Relaxed structures: Y

In pure Y, one Y atom in 36 was replaced by Zr or La. All runs used one cell of 36 atoms, in which the atoms and the lattice relaxed.

Y (P63/mmc), relaxed in revTPSS (VASP):
{"group": "P6_3/mmc", "cell": {"a": 3.635, "c": 5.626}, "sites": [["Y", "2c", "1/3", "2/3", 0.25]]}

Zr substituting for Y in Y (P63/mmc), 1 in 36, relaxed in PBEsol (VASP):
{"group": "P-6m2", "cell": {"a": 10.753, "c": 11.108}, "sites": [["Y", "1b", 0, 0, 0.5], ["Y", "1c", "1/3", "2/3", 0], ["Y", "1d", "1/3", "2/3", 0.5], ["Y", "1e", "2/3", "1/3", 0], ["Y", "1f", "2/3", "1/3", 0.5], ["Y", "6l", 0.3281, 0.0003, 0], ["Y", "6m", 0.0008, 0.3331, 0.5], ["Y", "6n", 0.1087, 0.2174, 0.2446], ["Y", "6n", 0.1108, 0.5554, 0.2491], ["Y", "6n", 0.4453, 0.2227, 0.2509], ["Zr", "1a", 0, 0, 0]]}

La substituting for Y in Y (P63/mmc), 1 in 36, relaxed in PBEsol (VASP):
{"group": "P-6m2", "cell": {"a": 10.801, "c": 11.161}, "sites": [["La", "1a", 0, 0, 0], ["Y", "1b", 0, 0, 0.5], ["Y", "1c", "1/3", "2/3", 0], ["Y", "1d", "1/3", "2/3", 0.5], ["Y", "1e", "2/3", "1/3", 0], ["Y", "1f", "2/3", "1/3", 0.5], ["Y", "6l", 0.0005, 0.3353, 0], ["Y", "6m", 0.3335, 0.0002, 0.5], ["Y", "6n", 0.1109, 0.5555, 0.2502], ["Y", "6n", 0.1116, 0.2231, 0.2516], ["Y", "6n", 0.4454, 0.2227, 0.2501]]}

La substituting for Y in Y (P63/mmc), 1 in 36, relaxed in revTPSS (VASP):
{"group": "P-6m2", "cell": {"a": 10.917, "c": 11.272}, "sites": [["La", "1a", 0, 0, 0], ["Y", "1b", 0, 0, 0.5], ["Y", "1c", "1/3", "2/3", 0], ["Y", "1d", "1/3", "2/3", 0.5], ["Y", "1e", "2/3", "1/3", 0], ["Y", "1f", "2/3", "1/3", 0.5], ["Y", "6l", 0.0003, 0.3353, 0], ["Y", "6m", 0.3335, 0.0002, 0.5], ["Y", "6n", 0.1109, 0.5554, 0.2502], ["Y", "6n", 0.1115, 0.2231, 0.2517], ["Y", "6n", 0.4453, 0.2227, 0.2502]]}
